Crystal record: CoPd2Pt (Cm)

This crystal was built from CoPd2Ni (Cm; itself made from Ni by substitution) by replacing Ni by Pt.

We optimised the atoms and lattice with plane-wave PBE in VASP, keeping the symmetry. For comparison we relaxed it with the machine-learned potential MACE-MPA-0.

Computing times, on virtual CPUs of a shared server
Method | k-points | Work | Runs | Total CPU time
PBE (VASP) | 15×15×9 | 5 cells of 4 atoms, relaxed | 40 | 9 h
TPSS (VASP) | 15×15×9 | 2 cells of 4 atoms, fixed geometry | 10 | 4.4 h
MACE-MPA-0 | n/a | 5 cells of 4 atoms, relaxed, some with phonons and elastic constants | 243 | 1.9 min
This crystal was computed as one of a series. A total includes any relaxation, mostly from another method's geometry, and further runs for band edges, spin states, other properties or references, whose cells and meshes can differ.

The Fermi velocity is from interpolated bands, which at times puts it 10 to 20% too low. The density of states is a broadened average over interpolated bands, and can be 20% or more from the value at the Fermi level itself. Bulk CoPd2Pt was computed with parallel spins. At its relaxed geometry under PBE, the lower of two antiparallel starts ends about 95 meV per magnetic atom higher, and no other order was tried.

Spin moment per atom (μB): PBE gives 0.73
Volume per atom (Å³): PBE gives 14.47, MACE-MPA-0 gives 14.57
Bulk modulus (GPa): MACE-MPA-0 gives 190
Density of states at E_F (states/eV per atom): PBE gives 1.14
Mean Fermi velocity (10⁵ m/s): PBE gives 2.9

It has no band gap in PBE, and the states at the Fermi level are mainly Co d and Pd d. The force field EAM disagrees on the bulk modulus, giving 245 GPa.

At 0 K, MACE-MPA-0 finds no imaginary vibration in a supercell of 32 atoms.

The crystal is monoclinic (Cm). Its primitive cell in POSCAR format:
CoPd2Pt
1.0
4.531 -1.3704 -0.0311
4.531 1.3704 -0.0311
-0.8545 0 4.6682
Co Pt Pd
1 1 2
Direct
0.4986 0.4986 0.4941
0.7562 0.7562 0.2614
0.0008 0.0008 0.9989
0.2443 0.2443 0.7457